Relaxed structures: BP

In BP, every B atom was replaced by Al, Ga or In. Each began in the structure of BP, and the atoms and the lattice relaxed within its symmetry.

BP (F-43m), relaxed in LDA+SOC (VASP):
{"group": "F-43m", "cell": {"a": 4.499}, "sites": [["B", "4a", 0, 0, 0], ["P", "4c", 0.25, 0.25, 0.25]]}

AlP (F-43m), relaxed in LDA+SOC (VASP):
{"group": "F-43m", "cell": {"a": 5.443}, "sites": [["Al", "4a", 0, 0, 0], ["P", "4c", 0.25, 0.25, 0.25]]}

GaP (F-43m), relaxed in LDA+SOC (VASP):
{"group": "F-43m", "cell": {"a": 5.396}, "sites": [["Ga", "4a", 0, 0, 0], ["P", "4c", 0.25, 0.25, 0.25]]}

InP (F-43m), relaxed in LDA+SOC (VASP):
{"group": "F-43m", "cell": {"a": 5.831}, "sites": [["In", "4a", 0, 0, 0], ["P", "4c", 0.25, 0.25, 0.25]]}
